Crystal record: ZnGeCl6 (C2)

The starting structure is that of AlCl3 (C2/m), with Al replaced by equal parts of Zn and Ge in one ordered arrangement.

Method
VASP relaxed the cell in r2SCAN+D3(BJ), with PBE PAW potentials (Cl, Zn, Ge_d), a 500 eV cutoff, Gaussian smearing of 0.02 eV. That geometry also served for the hybrid HSE06@PBE (GPAW) and PBEsol+D3(BJ) (GPAW). A copy was also relaxed with rev-vdW-DF2 (Quantum ESPRESSO).

Computing times, on virtual CPUs of a shared Intel Xeon server
Method | k-points | One run
r2SCAN+D3(BJ) (VASP) | 6×6×5 | not given
r2SCAN+D3(BJ) (GPAW) | 6×6×5 | 5.8 min on 8 CPUs
rev-vdW-DF2 (Quantum ESPRESSO) | 6×6×5 | not given
PBEsol+D3(BJ) (GPAW) | 6×6×5 | 3.4 min on 4 CPUs
r2SCAN+rVV10 (VASP) | 6×6×5 | not given
HSE06@PBE (GPAW) | 3×3×3 | 2.2 min on 2 CPUs
One run is the wall time to compute the 8-atom cell from scratch, at fixed geometry with those k-points, plus any analysis of its bands, orbitals and charges, which differs between methods.

Structure
The crystal is monoclinic (C2). Its primitive cell in extended XYZ format, in Å:
8
Lattice="3.0269 -5.2327 -0.0065 3.0269 5.2327 -0.0065 -1.9616 0 5.7928" pbc="T T T"
Cl 3.217 -0.09 4.426
Cl 0.875 -0.09 1.353
Cl 4.014 1.893 1.339
Cl 0.078 1.893 4.44
Cl -0.085 -1.801 4.463
Cl 4.177 -1.801 1.316
Zn 3.027 -3.492 -0.007
Ge 3.027 3.487 -0.007

Zn has 6 Cl at 2.44 to 2.45 Å; Ge has 6 Cl at 2.30 to 2.31 Å.

Properties
Property | r2SCAN+D3(BJ) | HSE06@PBE | rev-vdW-DF2 | PBEsol+D3(BJ)
Band gap (eV) | 2.91 | 3.84 | 2.17 | 2.43
Formation energy (eV/atom) | −1.119 | n/a | −1.017 | n/a
Volume per atom (Å³) | 22.92 | n/a | 23.22 | n/a

In r2SCAN+D3(BJ) the gap is nearly direct; the valence edge is mainly Cl p; the conduction edge is mainly Cl p and Ge s.